Relaxed structures: LaAu2ZnGa

In LaAu2ZnGa, one Au atom in 10 was replaced by Ni or Ag. All runs used one cell of 25 atoms, in which the atoms and the lattice relaxed.

LaAu2ZnGa (I-4m2), relaxed in PBEsol:
{"group": "I-4m2", "cell": {"a": 4.314, "c": 11.017}, "sites": [["Au", "4e", 0, 0, 0.3777], ["Ga", "2c", 0, 0.5, 0.25], ["La", "2a", 0, 0, 0], ["Zn", "2d", 0, 0.5, 0.75]]}

Ni substituting for Au in LaAu2ZnGa (I-4m2), 1 in 10, relaxed in r2SCAN:
25
Lattice="-2.1813 6.5126 -5.4522 -6.5383 -2.169 -5.4522 -6.5383 -2.169 5.4522" pbc="T T T"
Zn -6.54 4.343 -8.178
Ga -8.697 1.962 -8.084
Au -8.731 4.255 -6.827
La -10.905 2.193 -5.475
La -6.515 2.167 -5.443
Au -8.718 0.002 -4.247
Au -13.083 -0.007 -4.109
Au -4.354 0.011 -4.109
Au -4.331 4.329 -4.072
Zn -8.729 -2.121 -2.753
Ga -6.574 -0.067 -2.758
Ga -10.863 0.071 -2.758
Zn -8.708 2.125 -2.753
Ga -6.54 4.343 -2.732
Zn -4.179 2.164 -2.625
Au -10.947 -2.124 -1.417
Au -6.49 2.128 -1.417
Au -10.888 2.262 -1.375
Ni -2.18 2.171 -1.276
La -8.718 0.002 -0.031
La -4.383 0.007 0.009
La -8.713 4.324 -0.023
Au -6.567 -2.156 1.38
Ga -8.74 -1.957 2.821
Zn -6.72 0.009 2.827

Ni substituting for Au in LaAu2ZnGa (I-4m2), 1 in 10, relaxed in PBEsol:
25
Lattice="-2.1589 6.4493 -5.4265 -6.4687 -2.1471 -5.4265 -6.4687 -2.1471 5.4265" pbc="T T T"
Zn -6.471 4.301 -8.15
Ga -8.618 1.949 -8.044
Au -8.637 4.222 -6.79
La -6.46 2.14 -5.422
La -10.782 2.162 -5.441
Au -8.626 0.003 -4.204
Au -12.963 -0.015 -4.101
Au -4.289 0.021 -4.101
Au -4.286 4.274 -4.084
Zn -8.644 -2.124 -2.739
Ga -6.486 -0.051 -2.743
Ga -10.767 0.058 -2.743
Zn -8.608 2.13 -2.739
Ga -6.471 4.301 -2.727
Zn -4.14 2.146 -2.613
Au -10.834 -2.115 -1.385
Au -6.418 2.121 -1.385
Au -10.774 2.234 -1.364
Ni -2.157 2.15 -1.242
La -8.626 0.003 -0.057
La -4.323 0.014 0.005
La -8.63 4.293 -0.015
Au -6.497 -2.12 1.343
Ga -8.634 -1.943 2.809
Zn -6.643 0.007 2.813

Ag substituting for Au in LaAu2ZnGa (I-4m2), 1 in 10, relaxed in r2SCAN:
25
Lattice="-2.1835 6.5465 -5.5263 -6.54 -2.1786 -5.5263 -6.54 -2.1786 5.5263" pbc="T T T"
Ga -8.7 2.168 -8.29
Zn -6.543 4.367 -8.291
Au -8.719 4.337 -6.886
La -10.928 2.21 -5.524
La -6.522 2.212 -5.495
Au -13.075 0.017 -4.186
Au -8.721 0.004 -4.154
Au -4.368 -0.008 -4.186
Au -4.348 4.358 -4.143
Zn -8.717 -2.178 -2.76
Ga -10.908 0.039 -2.766
Ga -6.535 -0.031 -2.766
Zn -8.726 2.187 -2.76
Zn -4.322 2.162 -2.77
Ga -6.543 4.367 -2.763
Au -10.928 -2.157 -1.402
Au -10.907 2.218 -1.359
Au -6.515 2.165 -1.402
Ag -2.181 2.183 -1.321
La -8.721 0.004 -0.028
La -4.381 -0.025 0.032
La -8.699 4.345 0.003
Au -6.555 -2.171 1.383
Ga -8.743 -2.16 2.762
Zn -6.581 0.025 2.756

Ag substituting for Au in LaAu2ZnGa (I-4m2), 1 in 10, relaxed in PBEsol:
25
Lattice="-2.1641 6.4847 -5.4973 -6.4719 -2.1547 -5.4973 -6.4719 -2.1547 5.4973" pbc="T T T"
Ga -8.61 2.144 -8.244
Zn -6.478 4.328 -8.249
Au -8.63 4.295 -6.834
La -10.815 2.193 -5.496
La -6.457 2.191 -5.461
Au -12.943 0.025 -4.184
Au -4.321 -0.008 -4.184
Au -8.632 0.008 -4.137
Au -4.304 4.317 -4.135
Ga -10.803 0.05 -2.75
Ga -6.461 -0.033 -2.75
Zn -4.271 2.141 -2.759
Zn -8.625 -2.157 -2.745
Zn -8.639 2.174 -2.745
Ga -6.478 4.328 -2.746
Au -10.818 -2.128 -1.386
Au -6.446 2.144 -1.386
Au -10.798 2.206 -1.337
Ag -2.16 2.163 -1.297
La -8.632 0.008 -0.034
La -4.335 -0.02 0.036
La -8.613 4.308 0.001
Au -6.488 -2.146 1.362
Zn -6.521 0.03 2.739
Ga -8.654 -2.127 2.751
